Relaxed structures: Sn3Si4C3

In Sn3Si4C3, one C atom in 9 (site 3 of 3) was replaced by B, P or Ge. All runs used one cell of 30 atoms, in which the atoms and the lattice relaxed.

B substituting for C (site 3 of 3) in Sn3Si4C3 (P1), 1 in 9, relaxed in r2SCAN:
30
Lattice="-1.3764 3.4021 4.9405 1.3673 6.8108 -4.9474 -9.9236 -1.6926 -0.1802" pbc="T T T"
Sn -2.907 3.348 -2.955
Si -5.553 3.41 -2.929
Si -5.608 6.835 -2.874
Sn -9.144 5.128 -2.825
Sn -3.038 6.995 -2.826
C -1.121 3.354 -1.578
Si -6.165 1.721 -1.531
Si -6.128 5.096 -1.499
B -1.19 6.82 -1.544
C -7.937 1.714 -0.883
C -7.913 5.111 -0.874
Si -1.271 1.704 -0.566
Si -1.317 5.03 -0.57
Si -1.28 8.575 -0.5
Sn -3.902 1.778 -0.19
Sn -3.912 4.891 -0.089
Sn -3.913 8.655 -0.028
Si -8.297 0.017 0.109
Si -8.322 3.413 0.083
Si -8.283 6.812 0.1
C -10.078 0.02 0.779
C -10.111 3.382 0.784
C -10.049 6.837 0.813
Si -7.008 3.403 2.023
Sn -10.481 1.703 2.138
Sn -10.491 5.111 2.095
Sn -4.389 3.295 2.227
C -2.478 3.43 3.418
Si -7.513 1.724 3.488
C -9.303 1.713 4.09

B substituting for C (site 3 of 3) in Sn3Si4C3 (P1), 1 in 9, relaxed in PBEsol:
30
Lattice="-1.3599 3.3088 4.9177 1.3526 6.619 -4.9207 -10.0652 -1.6473 -0.2512" pbc="T T T"
Si -5.656 3.298 -3.043
Si -5.686 6.635 -2.984
Sn -9.291 4.978 -2.877
Sn -2.999 3.261 -2.82
Sn -3.091 6.71 -2.788
C -1.123 3.266 -1.557
B -1.193 6.625 -1.571
Si -6.277 1.671 -1.501
Si -6.256 4.939 -1.492
C -8.081 1.668 -0.956
C -8.059 4.963 -0.949
Si -1.307 4.899 -0.552
Si -1.275 1.657 -0.535
Si -1.284 8.333 -0.516
Sn -3.937 1.705 -0.198
Sn -3.949 4.848 -0.164
Sn -3.949 8.342 -0.114
Si -8.436 0.016 0.027
Si -8.475 3.316 0.019
Si -8.442 6.617 0.021
C -10.194 0.019 0.711
C -10.245 3.292 0.717
C -10.197 6.639 0.724
Si -7.058 3.32 1.888
Sn -10.631 4.973 2.035
Sn -10.616 1.653 2.073
Sn -4.418 3.282 2.231
C -2.467 3.343 3.393
Si -7.609 1.68 3.458
C -9.42 1.663 3.986

P substituting for C (site 3 of 3) in Sn3Si4C3 (P1), 1 in 9, relaxed in r2SCAN:
30
Lattice="-1.3515 3.3839 4.8662 1.3541 6.7893 -4.88 -10.292 -1.6978 -0.3172" pbc="T T T"
Si -5.824 3.388 -3.027
Si -6.009 6.787 -2.984
Sn -3.447 6.787 -2.953
Sn -9.17 5.109 -2.947
Sn -3.144 3.358 -2.746
P -1.187 6.785 -1.707
Si -6.414 1.715 -1.594
Si -6.38 5.051 -1.561
C -1.131 3.325 -1.537
C -8.234 1.709 -1.002
C -8.19 5.064 -0.945
Si -1.329 1.696 -0.525
Si -1.342 4.871 -0.44
Si -1.355 8.696 -0.426
Sn -4.04 8.413 -0.256
Sn -4.035 1.784 -0.223
Sn -4.015 5.065 -0.235
Si -8.629 0.032 -0.051
Si -8.614 3.369 0
Si -8.579 6.772 -0.024
C -10.409 0.034 0.616
C -10.369 6.774 0.626
C -10.415 3.358 0.663
Si -7.211 3.387 1.879
Sn -10.829 1.682 2.012
Sn -10.828 5.081 1.963
Sn -4.53 3.393 2.164
Si -7.792 1.713 3.317
C -2.499 3.446 3.352
C -9.605 1.696 3.9

P substituting for C (site 3 of 3) in Sn3Si4C3 (P1), 1 in 9, relaxed in PBEsol:
30
Lattice="-1.345 3.3074 4.8808 1.3463 6.6253 -4.8876 -10.3633 -1.6565 -0.3536" pbc="T T T"
Si -5.844 3.299 -3.122
Si -6.075 6.618 -3.055
Sn -9.224 4.985 -2.974
Sn -3.51 6.616 -2.896
Sn -3.153 3.298 -2.721
P -1.191 6.628 -1.737
Si -6.477 1.673 -1.568
C -1.133 3.252 -1.545
Si -6.436 4.904 -1.522
C -8.314 1.673 -1.052
C -8.265 4.94 -0.982
Si -1.331 1.653 -0.527
Si -1.35 4.768 -0.434
Si -1.358 8.482 -0.419
Sn -4.053 8.247 -0.264
Sn -4.048 1.699 -0.241
Sn -4.027 4.961 -0.234
Si -8.72 0.032 -0.102
Si -8.664 6.611 -0.064
Si -8.711 3.29 -0.037
C -10.483 0.037 0.575
C -10.494 3.284 0.631
C -10.439 6.608 0.591
Si -7.22 3.321 1.78
Sn -10.904 4.966 1.946
Sn -10.903 1.641 1.988
Sn -4.524 3.305 2.181
Si -7.843 1.699 3.347
C -2.488 3.363 3.348
C -9.674 1.662 3.863

Ge substituting for C (site 3 of 3) in Sn3Si4C3 (P1), 1 in 9, relaxed in r2SCAN:
30
Lattice="-1.374 3.4402 4.9257 1.3589 6.8993 -4.9425 -10.1538 -1.7075 -0.2502" pbc="T T T"
Sn -3.389 7.235 -3.05
Si -5.693 3.444 -3.014
Sn -9.113 5.211 -2.927
Si -5.887 6.931 -2.906
Si -6.352 1.752 -1.624
C -1.127 3.319 -1.578
Si -6.25 5.128 -1.552
Ge -1.291 6.889 -1.648
C -8.134 1.748 -0.961
C -8.056 5.162 -0.916
Si -1.281 1.712 -0.539
Si -1.384 4.86 -0.47
Si -1.336 8.887 -0.39
Sn -3.981 1.869 -0.336
Sn -4.01 4.871 -0.103
Sn -4.031 8.758 -0.058
Si -8.491 0.048 0.028
Si -8.528 3.436 0.029
Si -8.45 6.897 0.031
C -10.26 0.055 0.705
C -10.33 3.396 0.726
C -10.222 6.912 0.733
Si -7.181 3.449 1.939
Sn -10.714 5.165 2.02
Sn -4.354 6.802 1.959
Sn -10.687 1.721 2.11
Sn -4.528 3.377 2.31
Si -7.694 1.776 3.426
C -2.467 3.513 3.428
C -9.488 1.749 4.036

Ge substituting for C (site 3 of 3) in Sn3Si4C3 (P1), 1 in 9, relaxed in PBEsol:
30
Lattice="-1.3623 3.4179 4.8878 1.3457 6.8565 -4.9063 -10.1599 -1.6954 -0.2749" pbc="T T T"
Si -5.688 3.424 -3.036
Sn -3.427 7.139 -3.006
Sn -2.992 3.371 -2.902
Sn -9.106 5.18 -2.93
Si -5.929 6.88 -2.916
Ge -1.288 6.843 -1.654
Si -6.352 1.747 -1.624
C -1.121 3.301 -1.568
Si -6.271 5.084 -1.547
C -8.141 1.741 -0.983
C -8.075 5.124 -0.924
Si -1.294 1.703 -0.537
Si -1.368 4.829 -0.452
Si -1.35 8.833 -0.387
Sn -3.997 1.855 -0.322
Sn -4 4.907 -0.15
Sn -4.034 8.677 -0.103
Si -8.508 0.052 -0.014
Si -8.531 3.414 0.006
Si -8.465 6.852 -0.001
C -10.271 0.059 0.672
C -10.319 3.378 0.71
C -10.23 6.865 0.698
Si -7.147 3.421 1.897
Sn -10.71 5.137 1.982
Sn -10.69 1.708 2.072
Sn -4.496 3.368 2.256
Si -7.694 1.763 3.399
C -2.47 3.492 3.387
C -9.499 1.738 3.98
